Relaxed structures: Zn3In2O6

The amount of Al in Zn3In2O6 was varied, by putting it in place of one Zn atom (site 3 of 3) in cells of 33 and 22 atoms. In each cell the atoms and the lattice relaxed.

Zn3In2O6 (R3m), relaxed in PBEsol (Quantum ESPRESSO):
{"group": "R3m", "cell": {"a": 3.402, "c": 41.65}, "sites": [["In", "3a", 0, 0, 0.0004], ["In", "3a", 0, 0, 0.8632], ["O", "3a", 0, 0, 0.0839], ["O", "3a", 0, 0, 0.195], ["O", "3a", 0, 0, 0.3088], ["O", "3a", 0, 0, 0.6912], ["O", "3a", 0, 0, 0.8104], ["O", "3a", 0, 0, 0.9152], ["Zn", "3a", 0, 0, 0.1312], ["Zn", "3a", 0, 0, 0.2623], ["Zn", "3a", 0, 0, 0.7384]]}

Al substituting for Zn (site 3 of 3) in Zn3In2O6 (R3m), 11.1% Al, relaxed in PBEsol (Quantum ESPRESSO):
33
Lattice="-5.0662 -2.9249 0.0001 -5.0662 2.925 0.0003 1.6893 -0.9753 -13.9818" pbc="T T T"
O -6.754 0 -13.006
O 0.001 0 -13.006
O -3.377 0 -12.924
Zn -6.755 0 -11.079
Zn 0 0 -11.079
Zn -3.377 0 -10.957
O -5.136 -1.015 -10.433
O -1.618 -1.016 -10.433
O -8.443 -0.894 -10.433
O -3.377 0 -8.531
In -5.091 -0.99 -8.288
In -1.663 -0.99 -8.289
In -8.443 -0.946 -8.288
O -6.755 0 -7.705
O 0 0 -7.705
O -4.864 -0.859 -5.934
O -1.889 -0.859 -5.934
O -3.377 1.717 -5.934
Zn -6.755 0 -5.562
Zn 0 0 -5.562
Al -3.377 0 -5.399
O -5.066 -2.923 -3.591
O -6.756 -0.001 -3.591
O -3.376 -0.001 -3.601
Zn -5.097 -0.991 -3.03
Zn -1.657 -0.994 -3.031
Zn -8.445 -0.941 -3.03
O -5.065 -0.965 -1.079
O -1.683 -0.978 -1.079
O -3.385 1.944 -1.079
In -6.748 0.004 -0.045
In -3.385 0.004 -0.046
In -5.066 2.917 -0.045

Al substituting for Zn (site 3 of 3) in Zn3In2O6 (R3m), 16.7% Al, spin-polarized, relaxed in PBEsol (Quantum ESPRESSO):
22
Lattice="-3.3498 0 0 -1.6749 -2.901 0 0 1.934 28.2117" pbc="T T T"
O -3.35 -1.934 0.971
Zn -3.35 -1.934 2.899
O -3.35 0 3.524
In -3.35 0 5.693
O -3.35 -1.934 6.693
O -3.35 0 8.55
Al -3.35 -1.934 8.608
O -3.35 -1.934 10.445
Zn -3.35 0 11.058
O -3.35 0 12.992
In -3.35 -1.934 14.062
O -1.675 -0.967 15.094
Zn -1.675 -0.967 17.06
O -1.675 0.967 17.624
O -1.675 -0.967 19.835
In -1.675 0.967 19.827
O -1.675 0.967 22.033
Zn -1.675 -0.967 22.598
O -1.675 -0.967 24.572
Zn -1.675 0.967 25.108
O -1.675 0.967 27.081
In -1.675 -0.967 28.106
